SrCr2F8 (C2/m)

The starting structure is that of BaY2F8 (C2/m), with Y replaced by Cr, and Ba replaced by Sr.

Method
VASP relaxed the atoms and the lattice in PBE+U, with PBE PAW potentials (F, Cr_pv, Sr_sv), a 520 eV cutoff, Gaussian smearing of 0.05 eV, U = 3.7 eV on Cr d and 4×4×3 k-points along the computed cell's own vectors. r2SCAN was run once at that geometry, with no U, from the same starting spins. Its potential for Cr has the 3p shell in the core. The spins are collinear and spin–orbit coupling is left out, so no moment has an orbital part. An atom's moment is the part within a sphere round it, so the atoms' moments needn't add up to the cell's. In a test, such moments on V to Ni lay typically 0.2 to 0.4 μB from measured ordered moments. In a test, a search of spin orders like the one below ended with antiparallel spins for three in four known antiferromagnets, and with parallel ones for seven in eight ferromagnets.

Computing times, on virtual CPUs of a shared Intel Xeon server
Method | k-points | Work | Runs | Total CPU time
PBE+U (VASP) | 4×4×3 | 1 cell of 22 atoms, relaxed | 8 | 3.3 h
r2SCAN (VASP) | 4×4×3 | 1 cell of 22 atoms, fixed geometry | 1 | 56 min
A total includes any relaxation, mostly from another method's geometry, and further runs for band edges, spin states, other properties or references, whose cells and meshes can differ.

A machine-learned potential finds that the relaxed structure, once disturbed, distorts and gains about 194 meV per atom or more. The PBE+U formation energy is against the pure elements, each relaxed by the same method but with no U on Cr. It includes the fitted corrections of Wang et al. (2021) that the Materials Project uses: −0.462 eV for each F and −1.999 eV for each Cr. In a test on known compounds, such values lay typically 0.05 eV per atom from measured enthalpies, and over 0.18 in one case of ten. It doesn't show whether the crystal is stable against other compounds.

Structure
The crystal is monoclinic (C2/m). Its 22-atom cell in extended XYZ format, in Å:
22
Lattice="3.2241 -5.2344 0.0684 3.2241 5.2344 0.0684 -1.1694 0 7.6511" pbc="T T T"
F 4.584 1.401 3.713
F 4.584 -1.401 3.713
F 3.68 0 1.172
F 2.932 -2.469 1.981
F 2.932 2.469 1.981
F 2.184 0 2.79
F 1.279 1.401 0.25
F 1.279 -1.401 0.25
F 4 1.401 7.538
F 4 -1.401 7.538
F 3.095 0 4.998
F 2.347 -2.469 5.807
F 2.347 2.469 5.807
F 1.599 0 6.616
F 0.695 1.401 4.075
F 0.695 -1.401 4.075
Cr 3.224 1.59 0.068
Cr 3.224 -1.59 0.068
Cr 2.639 1.59 3.894
Cr 2.639 -1.59 3.894
Sr -0.292 0 1.913
Sr -0.877 0 5.738

Spin moments in μB, in the same order of atoms:
PBE+U: 0.01 −0.01 0.00 0.00 0.00 0.00 −0.01 0.01 −0.01 0.01 0.00 0.00 0.00 0.00 0.01 −0.01 2.92 −2.92 −2.92 2.92 0.00 0.00
r2SCAN: 0.00 0.00 0.00 0.00 0.00 0.00 0.00 0.00 0.00 0.00 0.00 0.00 0.00 0.00 0.00 0.00 2.86 −2.86 −2.86 2.86 0.00 0.00

Results
Property | Method and value
Net spin moment of the 22-atom cell | PBE+U gives 0.00 μB, r2SCAN gives 0.00 μB
Formation energy | PBE+U gives −3.140 eV/atom
Volume | PBE+U gives 11.78 Å³ per atom

In PBE+U the state given has antiparallel spins that cancel, and a gap at the computed k-points. Its spins started with sizes of 4 μB on Cr. The cell was doubled to hold this order. The crystal was first relaxed from a start with parallel spins, and two other patterns of signs were then tried at that geometry. The lower lay 4 meV per atom of Cr below the first state, so it was relaxed in its turn and is the one given. The first had parallel spins, with a net moment of 12.00 μB for this cell. So small a difference leaves the true order open. The relaxation kept the symmetry of the atoms and their starting spins. Any distortions of under 0.02 Å were then averaged out.